Relaxed structures: Hf3ZrN2

Biaxial strain was applied to Hf3ZrN2 in the (100) plane. Positive strain is tensile. Indices refer to the conventional cell of the ordered crystal (Amm2). On the tetragonal axes of the simpler crystal in which Zr and Hf aren't told apart, (100) is of the type {001}. The atoms and the rest of the lattice relaxed, so that the only stress is the imposed one.

Hf3ZrN2 (Amm2), -1.5% biaxial strain in the (100) plane, relaxed in PBE (VASP):
{"group": "Amm2", "cell": {"a": 3.294, "b": 7.439, "c": 7.507}, "sites": [["Hf", "2a", 0, 0, 0.2956], ["Hf", "4e", 0.5, 0.2049, 0.0001], ["N", "2a", 0, 0, 0.0027], ["N", "2b", 0.5, 0, 0.496], ["Zr", "2a", 0, 0, 0.7055]]}

Hf3ZrN2 (Amm2), -0.75% biaxial strain in the (100) plane, relaxed in PBE (VASP):
{"group": "Amm2", "cell": {"a": 3.28, "b": 7.496, "c": 7.564}, "sites": [["Hf", "2a", 0, 0, 0.2958], ["Hf", "4e", 0.5, 0.2047, 0.0002], ["N", "2a", 0, 0, 0.0027], ["N", "2b", 0.5, 0, 0.4959], ["Zr", "2a", 0, 0, 0.7052]]}

Hf3ZrN2 (Amm2), +0.75% biaxial strain in the (100) plane, relaxed in PBE (VASP):
{"group": "Amm2", "cell": {"a": 3.254, "b": 7.609, "c": 7.678}, "sites": [["Hf", "2a", 0, 0, 0.2966], ["Hf", "4e", 0.5, 0.204, 0.0002], ["N", "2a", 0, 0, 0.0028], ["N", "2b", 0.5, 0, 0.4957], ["Zr", "2a", 0, 0, 0.7045]]}

Hf3ZrN2 (Amm2), +1.5% biaxial strain in the (100) plane, relaxed in PBE (VASP):
{"group": "Amm2", "cell": {"a": 3.242, "b": 7.666, "c": 7.735}, "sites": [["Hf", "2a", 0, 0, 0.2972], ["Hf", "4e", 0.5, 0.2035, 0.0002], ["N", "2a", 0, 0, 0.0028], ["N", "2b", 0.5, 0, 0.4956], ["Zr", "2a", 0, 0, 0.704]]}

Hf3ZrN2 (Amm2), +1.5% biaxial strain in the (100) plane, other dimensions held, relaxed in PBE (VASP):
{"group": "Amm2", "cell": {"a": 3.266, "b": 7.666, "c": 7.735}, "sites": [["Hf", "2a", 0, 0, 0.2972], ["Hf", "4e", 0.5, 0.2035, 0.0002], ["N", "2a", 0, 0, 0.0029], ["N", "2b", 0.5, 0, 0.4956], ["Zr", "2a", 0, 0, 0.704]]}
